Computed properties of AuSbS2 (Pnma)

AuSbS2 was built from CuSbS2 (Pnma) by replacing Cu by Au.

Method
The geometry is from HSE06+D3 (VASP, 520 eV cutoff) under symmetry constraints. Single-point runs followed with G0W0@PBE (VASP). Values from r2SCAN+D3(BJ) (VASP) follow a separate relaxation.

Computing times, on virtual CPUs of a shared Intel Xeon server
Method | k-points | One run
HSE06+D3 (VASP) | 2×3×1 | 5.3 min on 8 CPUs
r2SCAN+D3(BJ) (VASP) | 4×7×2 | 4.5 min on 16 CPUs
LAK (VASP) | 4×7×2 | 21 min on 6 CPUs
TASK (VASP) | 4×7×2 | 8.7 min on 6 CPUs
M06-SX (VASP) | 2×4×1 | 4.9 min on 12 CPUs
G0W0@PBE (VASP) | 3×4×1 | 1.7 h on 16 CPUs
evGW@r2SCAN (VASP) | 2×3×1 | 71 min on 16 CPUs
One run is the wall time to compute the 16-atom cell from scratch, at fixed geometry with those k-points, plus any analysis of its bands, orbitals and charges, which differs between methods. Semilocal runs correct the energies, forces and stresses of HSE06+D3 (VASP) for a coarse k-mesh, and a single run's time leaves them out.

A machine-learned potential finds that this structure, once disturbed, distorts and gains at least 34 meV per atom. The G0W0@PBE gap is rough, as its basis and k-mesh aren't fully converged. Spin-orbit coupling is left out of the properties listed below, though the crystal holds Sb. The formation energy's elemental references include the S8 molecule. Optical values are for the mean permittivity over polarisations, from direct transitions, broadened by 0.1 eV or more, and lack excitons, local fields and phonons. They have a k-mesh of their own (6×10×4), which can leave them a few per cent off. For G0W0@PBE they come from the transitions of r2SCAN+D3(BJ), all moved by the difference between the direct gaps, which can jump by a few tenths of an eV where that gap changes its k-point or its bands. For HSE06+D3 they come from its own bands, often on a coarser mesh. The onset of absorption is not the band gap. In tests on known crystals, it was typically 23% too low in PBEsol and 8% too low in r2SCAN, but 9% too high with the hybrid HSE06. HSE06+D3 (VASP): In tests on layered crystals, this functional mostly had a layer's own lattice within 1%, but put the layers 2 to 3% too far apart. The HSE06+D3 k-mesh is coarse, which can put its gap about 0.1 eV off.

Structure
{"space_group": "Pnma (No. 62)", "abc_angstrom": [6.319, 3.815, 15.255], "angles": [90, 90, 90], "sites": [["S", "4c", 0.1938, 0.25, 0.6758], ["S", "4c", 0.3622, 0.25, 0.4195], ["Au", "4c", 0.1846, 0.75, 0.3362], ["Sb", "4c", 0.247, 0.25, 0.0647]]}

Stability
At 0 K, the machine-learned potential MACE-MPA-0+D3(BJ) finds it unstable, with imaginary vibration at the zone centre (down to 37i cm⁻¹).

Properties
Property | HSE06+D3 | G0W0@PBE | r2SCAN+D3(BJ)
Band gap (eV) | 1.42 | 1.11 | 0.94
Formation energy (eV/atom) | n/a | n/a | −0.128
Volume per atom (Å³) | 22.99 | n/a | 23.08
Onset of strong absorption (10 per μm), in eV | 2.19 | 1.83 | 1.69

In HSE06+D3 the valence edge is mainly S p and Au d; the conduction edge is mainly Sb p. evGW@r2SCAN tends to overestimate gaps. The self-consistent evGW@r2SCAN in the program VASP gives a band gap of 1.26 eV.